Relaxed structures: InAl3Sb4

A uniaxial stress strained InAl3Sb4 along [001]. Positive strain is tensile. The atoms and the rest of the lattice relaxed, so that the only stress is the imposed one.

InAl3Sb4 (Amm2), -1% uniaxial strain along [001], relaxed in PBE (VASP):
{"group": "Amm2", "cell": {"a": 4.491, "b": 8.987, "c": 12.512}, "sites": [["Al", "2a", 0, 0, 0.0001], ["Al", "4e", 0.5, 0.2493, 0.25], ["In", "2a", 0, 0, 0.4993], ["Sb", "2b", 0.5, 0, 0.1249], ["Sb", "2b", 0.5, 0, 0.6342], ["Sb", "4d", 0, 0.2414, 0.8707]]}

InAl3Sb4 (Amm2), +1% uniaxial strain along [001], relaxed in PBE (VASP):
{"group": "Amm2", "cell": {"a": 4.462, "b": 8.929, "c": 12.764}, "sites": [["Al", "2a", 0, 0, 0.9999], ["Al", "4e", 0.5, 0.2492, 0.25], ["In", "2a", 0, 0, 0.4995], ["Sb", "2b", 0.5, 0, 0.1247], ["Sb", "2b", 0.5, 0, 0.6342], ["Sb", "4d", 0, 0.2416, 0.8708]]}

InAl3Sb4 (Amm2), +2% uniaxial strain along [001], relaxed in PBE (VASP):
{"group": "Amm2", "cell": {"a": 4.448, "b": 8.902, "c": 12.891}, "sites": [["Al", "2a", 0, 0, 0.9998], ["Al", "4e", 0.5, 0.2492, 0.25], ["In", "2a", 0, 0, 0.4996], ["Sb", "2b", 0.5, 0, 0.1246], ["Sb", "2b", 0.5, 0, 0.6342], ["Sb", "4d", 0, 0.2416, 0.8708]]}

InAl3Sb4 (Amm2), +2% uniaxial strain along [001], other dimensions held, relaxed in PBE (VASP):
{"group": "Amm2", "cell": {"a": 4.476, "b": 8.958, "c": 12.891}, "sites": [["Al", "2a", 0, 0, 0.9998], ["Al", "4e", 0.5, 0.2494, 0.25], ["In", "2a", 0, 0, 0.4996], ["Sb", "2b", 0.5, 0, 0.1247], ["Sb", "2b", 0.5, 0, 0.6341], ["Sb", "4d", 0, 0.2416, 0.8709]]}
